LaRuGa (P4/nmm)

LaRuGa was built from LaRuSi (P4/nmm) by replacing Si by Ga.

PBEsol: plane-wave DFT, gave the structure
PET-MAD-S 1.6: machine-learned potential, relaxed for itself

Computing times, on virtual CPUs of a shared Intel Xeon (Granite Rapids) server
Method | k-points | One run
PBEsol | 9×9×5 | 51 s on 1 CPU
r2SCAN | 9×9×5 | 40 s on 1 CPU
PET-MAD-S 1.6 | n/a | under 1 s on 1 CPU
One run is the wall time to compute the 6-atom cell from scratch, at fixed geometry with those k-points, plus any analysis of its bands, orbitals and charges, which differs between methods.

The plasma energy is the unscreened one, from the bands' slopes on the Fermi surface, which was sampled on a fine grid of its own, and not on the k-mesh. It is not the plasmon's energy, which is shifted by transitions between bands. Among metals that have been measured, Drude fits to optical data mostly come within 10% of such values for simple and noble metals. They are up to about 40% lower for transition metals and their compounds, and lower still for strongly correlated ones. The mean over directions is a root mean square. The resistivity is only the part that phonons cause in a perfect, ordered crystal, by the Boltzmann equation with harmonic phonons and no thermal expansion. In tests, half of 39 compounds measured 1.2 to 2 times PBEsol's, in part from their defects. A third measured more, carbides often several times as much, and a few somewhat less. The mean over directions is the inverse of the mean conductivity, and is near a polycrystal's value.

{"space_group": "P4/nmm (No. 129, origin choice 1)", "abc_angstrom": [4.441, 4.441, 6.715], "angles": [90, 90, 90], "sites": [["Ga", "2c", 0.5, 0, 0.1851], ["Ru", "2a", 0, 0, 0], ["La", "2c", 0, 0.5, 0.2933]]}

Method | Formation energy (eV/atom) | Volume per atom (Å³) | Resistivity from phonons at 300 K (mean over directions), in μΩ cm | Drude plasma energy (mean over directions), in eV
PBEsol | −0.513 | 22.08 | 52.8 | 2.56
PET-MAD-S 1.6 | −0.598 | 22.99 | n/a | n/a

It has no band gap in PBEsol, and the states at the Fermi level are mainly La d and Ru d.

At 0 K, PBEsol finds no imaginary vibration in a supercell of 108 atoms.